Relaxed structures: TiRuIrAl

Films of TiRuIrAl with (110) faces were cut to different thicknesses. Each has the bulk's composition, and bare surfaces. The in-plane lattice was held at the bulk's, and all atoms relaxed.

TiRuIrAl (F-43m), relaxed in r2SCAN:
{"group": "F-43m", "cell": {"a": 6.061}, "sites": [["Al", "4b", 0, 0, 0.5], ["Ir", "4d", 0.25, 0.25, 0.75], ["Ru", "4c", 0.25, 0.25, 0.25], ["Ti", "4a", 0, 0, 0]]}

TiRuIrAl (F-43m), relaxed in r2SCAN+SOC:
{"group": "F-43m", "cell": {"a": 6.06}, "sites": [["Al", "4b", 0, 0, 0.5], ["Ir", "4d", 0.25, 0.25, 0.75], ["Ru", "4c", 0.25, 0.25, 0.25], ["Ti", "4a", 0, 0, 0]]}

The (110) surface of TiRuIrAl (F-43m), 6.4 Å film, relaxed in r2SCAN:
12
Lattice="6.0605 0 0 0 4.2854 0 0 0 17.2725" pbc="T T F"
Al 0.023 2.143 6.361
Ti 3.007 2.143 6.515
Ir 1.461 0 6.61
Ru 4.609 0 6.582
Al 3.035 0 8.636
Ti 6.032 0 8.636
Ru 1.538 2.143 8.636
Ir 4.526 2.143 8.636
Ir 1.461 0 10.663
Ru 4.609 0 10.69
Ti 3.007 2.143 10.757
Al 0.023 2.143 10.911

The (110) surface of TiRuIrAl (F-43m), 6.4 Å film, relaxed in PBEsol:
12
Lattice="6.0365 0 0 0 4.2685 0 0 0 17.2725" pbc="T T F"
Al 0.02 2.134 6.355
Ti 3 2.134 6.526
Ir 1.457 0 6.616
Ru 4.589 0 6.593
Al 3.023 0 8.636
Ti 6.009 0 8.636
Ru 1.527 2.134 8.636
Ir 4.511 2.134 8.636
Ir 1.457 0 10.656
Ru 4.589 0 10.68
Ti 3 2.134 10.746
Al 0.02 2.134 10.917

The (110) surface of TiRuIrAl (F-43m), 6.4 Å film, relaxed in r2SCAN+SOC:
12
Lattice="6.0601 0 0 0 4.2851 0 0 0 17.2725" pbc="T T F"
Al 0.02 2.143 6.37
Ti 3.016 2.143 6.52
Ir 1.464 0 6.606
Ru 4.601 0 6.579
Al 3.032 0 8.636
Ti 6.034 0 8.636
Ru 1.535 2.143 8.636
Ir 4.528 2.143 8.636
Ir 1.464 0 10.667
Ru 4.601 0 10.693
Ti 3.016 2.143 10.753
Al 0.02 2.143 10.902

The (110) surface of TiRuIrAl (F-43m), 8.5 Å film, relaxed in r2SCAN:
16
Lattice="6.0605 0 0 0 4.2854 0 0 0 19.4087" pbc="T T F"
Al 0.023 2.143 6.388
Ti 3.022 2.143 6.479
Ir 1.465 0 6.605
Ru 4.606 0 6.578
Al 3.03 0 8.622
Ti 6.045 0 8.622
Ru 1.524 2.143 8.624
Ir 4.528 2.143 8.622
Ir 1.497 0 10.786
Ru 4.554 0 10.785
Al 0 2.143 10.787
Ti 3.014 2.143 10.786
Ru 1.575 2.143 12.83
Ir 4.495 2.143 12.803
Ti 6.052 0 12.929
Al 3.053 0 13.021

The (110) surface of TiRuIrAl (F-43m), 8.5 Å film, relaxed in PBEsol:
16
Lattice="6.0365 0 0 0 4.2685 0 0 0 19.4087" pbc="T T F"
Al 0.019 2.134 6.385
Ti 3.013 2.134 6.485
Ir 1.46 0 6.616
Ru 4.586 0 6.597
Al 3.018 0 8.633
Ti 6.021 0 8.63
Ru 1.519 2.134 8.623
Ir 4.51 2.134 8.622
Ir 1.491 0 10.787
Ru 4.537 0 10.786
Al 0 2.134 10.776
Ti 3.003 2.134 10.778
Ru 1.568 2.134 12.812
Ir 4.478 2.134 12.792
Ti 6.031 0 12.923
Al 3.038 0 13.024

The (110) surface of TiRuIrAl (F-43m), 8.5 Å film, relaxed in r2SCAN+SOC:
16
Lattice="6.0601 0 0 0 4.2851 0 0 0 19.4087" pbc="T T F"
Al 0.021 2.143 6.389
Ti 3.023 2.143 6.483
Ir 1.467 0 6.603
Ru 4.599 0 6.581
Al 3.03 0 8.623
Ti 6.048 0 8.625
Ru 1.52 2.143 8.624
Ir 4.532 2.143 8.622
Ir 1.502 0 10.787
Ru 4.55 0 10.785
Al 0 2.143 10.786
Ti 3.018 2.143 10.783
Ru 1.569 2.143 12.828
Ir 4.497 2.143 12.805
Ti 6.053 0 12.925
Al 3.051 0 13.02

The (110) surface of TiRuIrAl (F-43m), 10.7 Å film, relaxed in r2SCAN:
20
Lattice="6.0605 0 0 0 4.2854 0 0 0 21.5449" pbc="T T F"
Al 0.024 2.143 6.377
Ti 3.017 2.143 6.489
Ir 1.469 0 6.603
Ru 4.597 0 6.581
Al 3.032 0 8.623
Ti 6.05 0 8.606
Ru 1.522 2.143 8.629
Ir 4.538 2.143 8.629
Ir 1.512 0 10.772
Ru 4.541 0 10.772
Ti 3.025 2.143 10.772
Al 6.059 2.143 10.772
Al 3.032 0 12.922
Ti 6.05 0 12.939
Ru 1.522 2.143 12.916
Ir 4.538 2.143 12.916
Ir 1.469 0 14.942
Ru 4.597 0 14.964
Ti 3.017 2.143 15.056
Al 0.024 2.143 15.168

The (110) surface of TiRuIrAl (F-43m), 10.7 Å film, relaxed in PBEsol:
20
Lattice="6.0365 0 0 0 4.2685 0 0 0 21.5449" pbc="T T F"
Al 0.024 2.134 6.379
Ti 3.01 2.134 6.502
Ir 1.465 0 6.617
Ru 4.58 0 6.601
Al 3.018 0 8.635
Ti 6.025 0 8.614
Ru 1.515 2.134 8.635
Ir 4.519 2.134 8.635
Ir 1.503 0 10.772
Ru 4.523 0 10.772
Ti 3.011 2.134 10.772
Al 6.035 2.134 10.772
Al 3.018 0 12.91
Ti 6.025 0 12.931
Ru 1.515 2.134 12.91
Ir 4.519 2.134 12.91
Ir 1.465 0 14.928
Ru 4.58 0 14.944
Ti 3.01 2.134 15.043
Al 0.024 2.134 15.166

The (110) surface of TiRuIrAl (F-43m), 10.7 Å film, relaxed in r2SCAN+SOC:
20
Lattice="6.0601 0 0 0 4.2851 0 0 0 21.5449" pbc="T T F"
Al 0.025 2.143 6.378
Ti 3.022 2.143 6.485
Ir 1.465 0 6.599
Ru 4.602 0 6.58
Al 3.029 0 8.62
Ti 6.05 0 8.609
Ru 1.522 2.143 8.629
Ir 4.535 2.143 8.628
Ir 1.511 0 10.772
Ru 4.538 0 10.772
Ti 3.024 2.143 10.772
Al 6.058 2.143 10.772
Al 3.029 0 12.925
Ti 6.05 0 12.936
Ru 1.522 2.143 12.916
Ir 4.535 2.143 12.917
Ir 1.465 0 14.946
Ru 4.602 0 14.965
Ti 3.022 2.143 15.06
Al 0.025 2.143 15.166

The (110) surface of TiRuIrAl (F-43m), 12.8 Å film, relaxed in r2SCAN:
24
Lattice="6.0605 0 0 0 4.2854 0 0 0 23.6811" pbc="T T F"
Al 0.021 2.143 6.372
Ti 3.024 2.143 6.478
Ir 1.467 0 6.599
Ru 4.6 0 6.576
Al 3.033 0 8.615
Ti 6.05 0 8.604
Ru 1.522 2.143 8.625
Ir 4.538 2.143 8.624
Ir 1.514 0 10.777
Ru 4.54 0 10.777
Ti 3.026 2.143 10.758
Al 6.058 2.143 10.77
Al 3.028 0 12.911
Ti 6.056 0 12.923
Ru 1.509 2.143 12.904
Ir 4.544 2.143 12.905
Ir 1.508 0 15.057
Ru 4.553 0 15.057
Al 0.002 2.143 15.066
Ti 3.02 2.143 15.077
Ru 1.57 2.143 17.106
Ir 4.497 2.143 17.083
Ti 6.055 0 17.203
Al 3.051 0 17.309

The (110) surface of TiRuIrAl (F-43m), 12.8 Å film, relaxed in PBEsol:
24
Lattice="6.0365 0 0 0 4.2685 0 0 0 23.6811" pbc="T T F"
Al 0.02 2.134 6.377
Ti 3.016 2.134 6.493
Ir 1.463 0 6.616
Ru 4.582 0 6.6
Al 3.019 0 8.632
Ti 6.026 0 8.618
Ru 1.515 2.134 8.633
Ir 4.521 2.134 8.633
Ir 1.506 0 10.782
Ru 4.521 0 10.782
Ti 3.014 2.134 10.759
Al 6.034 2.134 10.772
Al 3.015 0 12.909
Ti 6.032 0 12.922
Ru 1.503 2.134 12.899
Ir 4.525 2.134 12.899
Ir 1.503 0 15.048
Ru 4.534 0 15.048
Al 0.001 2.134 15.049
Ti 3.008 2.134 15.063
Ru 1.564 2.134 17.082
Ir 4.481 2.134 17.065
Ti 6.034 0 17.188
Al 3.038 0 17.304

The (110) surface of TiRuIrAl (F-43m), 12.8 Å film, relaxed in r2SCAN+SOC:
24
Lattice="6.0601 0 0 0 4.2851 0 0 0 23.6811" pbc="T T F"
Al 0.024 2.143 6.373
Ti 3.025 2.143 6.476
Ir 1.465 0 6.596
Ru 4.605 0 6.575
Al 3.031 0 8.614
Ti 6.05 0 8.607
Ru 1.523 2.143 8.625
Ir 4.535 2.143 8.623
Ir 1.512 0 10.778
Ru 4.539 0 10.777
Ti 3.025 2.143 10.759
Al 6.057 2.143 10.769
Al 3.027 0 12.912
Ti 6.055 0 12.922
Ru 1.509 2.143 12.904
Ir 4.542 2.143 12.903
Ir 1.505 0 15.058
Ru 4.553 0 15.056
Al 0.001 2.143 15.067
Ti 3.019 2.143 15.074
Ru 1.575 2.143 17.106
Ir 4.495 2.143 17.085
Ti 6.055 0 17.205
Al 3.055 0 17.308
